Computed properties of VCoSi2 (P4/nmm)

This crystal was modelled from HfCoGe2 (P4/nmm) by replacing Hf by V, then replacing Ge by Si.

We optimised the atoms and lattice with plane-wave r2SCAN in our DFT code, keeping the symmetry. We then ran RPA@r2SCAN (VASP) on the result. For comparison we relaxed it with the hybrid HSE06 (our DFT code) and PBEsol (our DFT code).

Computing times, on virtual CPUs of a shared AMD EPYC server
Method | k-points | One run
r2SCAN (our DFT code) | 10×10×5 | 37 s on 1 CPU
r2SCAN (VASP) | 10×10×5 | not given
PBEsol (our DFT code) | 10×10×5 | 27 s on 1 CPU
r2SCAN (our DFT code, second run) | 10×10×5 | 24 s on 1 CPU
HSE06 (our DFT code) | 10×10×5 | 42 s on 6 CPUs
HISS (our DFT code) | 10×10×5 | 46 s on 6 CPUs
RPA@r2SCAN (VASP) | n/a | not given
PBEsol+DMFT (w2dynamics) | 12×12×6 | not given
One run is the wall time to compute the 8-atom cell from scratch, at fixed geometry with those k-points, plus any analysis of its bands, orbitals and charges, which differs between methods. The RPA's time for a cell covers about twenty starts of its program, on the primitive cell and several k-meshes, which count as one run. DMFT's k-points and times are for primitive cells, which can have fewer atoms, and one run covers its bands and all the iterations of its loop.

The properties listed below are for a state with no moment on Co. The RPA's numerical error is about 5 meV per atom in a crystal with a clear gap and 15 in one without, or at times three times that, so it doesn't resolve smaller differences. Its formation energies count from magnetic elements whose own energies can be 0.1 to 0.2 eV per atom off. HSE06 tends to make a metal's bands too wide and its moments too large, so a GGA is often nearer to measurement. The density of states is a broadened average over interpolated bands, and can be 20% or more from the value at the Fermi level itself.

The crystal is tetragonal (P4/nmm). Its primitive cell in fractional coordinates:
a, b, c = 3.514, 3.514, 7.856 Å; α, β, γ = 90°, 90°, 90°
Co 0 0 0
Co 0.5 0.5 0
Si 0 0 0.5
Si 0.5 0.5 0.5
Si 0.5 0 0.8213
Si 0 0.5 0.1787
V 0.5 0 0.2631
V 0 0.5 0.7369

Property | r2SCAN | HSE06 | PBEsol | RPA@r2SCAN
Formation energy (eV/atom) | −0.373 | −0.341 | −0.518 | −0.313
Volume per atom (Å³) | 12.13 | 11.98 | 12.01 | n/a
Density of states within 0.4 eV of E_F (states/eV per atom) | 0.63 | 0.37 | 0.71 | n/a

It has no band gap in r2SCAN, and the states at the Fermi level are mainly V d and Co d. It has none in HSE06 or HISS either. GAM in the program VASP disagrees on the formation energy, giving −0.828 eV/atom. Dynamical mean-field theory (PBEsol+DMFT in w2dynamics; U = 7.3 eV and J = 0.88 eV on Co d; U = 4.9 eV and J = 0.64 eV on V d) describes the paramagnet at 600 K. Such results depend on U and J. The paramagnet is a Fermi liquid. It has a mass enhancement of 1.3 and no large unscreened d moment.

At 0 K, PBEsol finds no imaginary vibration at the zone centre.